TiIr2Al (I4/mmm)

The starting structure is a calculated one from the Open Quantum Materials Database.

How was it computed?
We optimised the atoms and lattice with plane-wave r2SCAN in our DFT code, keeping the symmetry. For comparison we relaxed it with the hybrid HSE06 (our DFT code).

Computing times, on virtual CPUs of a shared AMD EPYC server
Method | k-points | One run
r2SCAN (our DFT code) | 12×12×12 | 38 s on 1 CPU
OFR2 (VASP) | 12×12×12 | not given
r2SCAN+SOC (our DFT code) | 12×12×12 | 63 s on 1 CPU
HSE06 (our DFT code) | 10×10×10 | 24 s on 6 CPUs
HSEsol+SOC (our DFT code) | 10×10×10 | 1.9 min on 16 CPUs
One run is the wall time to compute the 4-atom cell from scratch, at fixed geometry with those k-points, plus any analysis of its bands, orbitals and charges, which differs between methods.

The plasma energy is the unscreened one, from the bands' slopes on the Fermi surface, which was sampled on a fine grid of its own, and not on the k-mesh. It is not the plasmon's energy, which is shifted by transitions between bands. Among metals that have been measured, Drude fits to optical data mostly come within 10% of such values for simple and noble metals. They are up to about 40% lower for transition metals and their compounds, and lower still for strongly correlated ones. The mean over directions is a root mean square, and can be far from the value in any one direction: here the values in the basal plane and along c differ by a factor of up to 6.4. In so anisotropic a metal, the value for the direction that conducts least is rough, and can be off twofold or more. Spin-orbit coupling can matter with Ir: in tests on metals with 5d elements, it lowered the plasma energy by 5% typically and 17% at most. The resistivity is only the part that phonons cause in a perfect, ordered crystal, by the Boltzmann equation with harmonic phonons and no thermal expansion. In tests, half of 74 compounds measured 1.1 to 2 times r2SCAN's value, or 1.2 to 2.1 times PBEsol's, in part from their defects. A quarter measured more, carbides often several times as much, and a few about a third less than was computed. Spin-orbit coupling is left out, and can matter with Ir: in tests with Ta, W, Re, Ir and Pt, leaving it out put the resistivity 4 to 36% low. The mean over directions is the inverse of the mean conductivity, and is near a polycrystal's value. HSE06 tends to make a metal's bands too wide and its moments too large, so a GGA is often nearer to measurement.

Where are the atoms?
The crystal is tetragonal (I4/mmm). Its primitive cell in JSON:
{"lattice_angstrom": [[-2.0545, 2.0545, 3.3726], [2.0545, -2.0545, 3.3726], [2.0545, 2.0545, -3.3726]], "species": ["Al", "Ti", "Ir", "Ir"], "fractional": [[0.5, 0.5, 0.0], [0.0, 0.0, 0.0], [0.75, 0.25, 0.5], [0.25, 0.75, 0.5]]}

What does the calculation predict?
Method | Formation energy (eV/atom) | Volume per atom (Å³) | Resistivity from phonons at 300 K (mean over directions), in μΩ cm | Drude plasma energy (mean over directions), in eV
r2SCAN | −1.081 | 14.24 | 31.1 | 4.87
HSE06 | −1.204 | 14.10 | n/a | n/a

It has no band gap in r2SCAN, and the states at the Fermi level are mainly Ir d and Ti d. It has none in HSE06 or HSEsol+SOC either. PBEsol in our DFT code disagrees on the resistivity from phonons at 300 K (mean over directions), giving 21.6 μΩ cm.

What is known of its stability?
At 0 K, r2SCAN finds no imaginary vibration in a supercell of 500 atoms.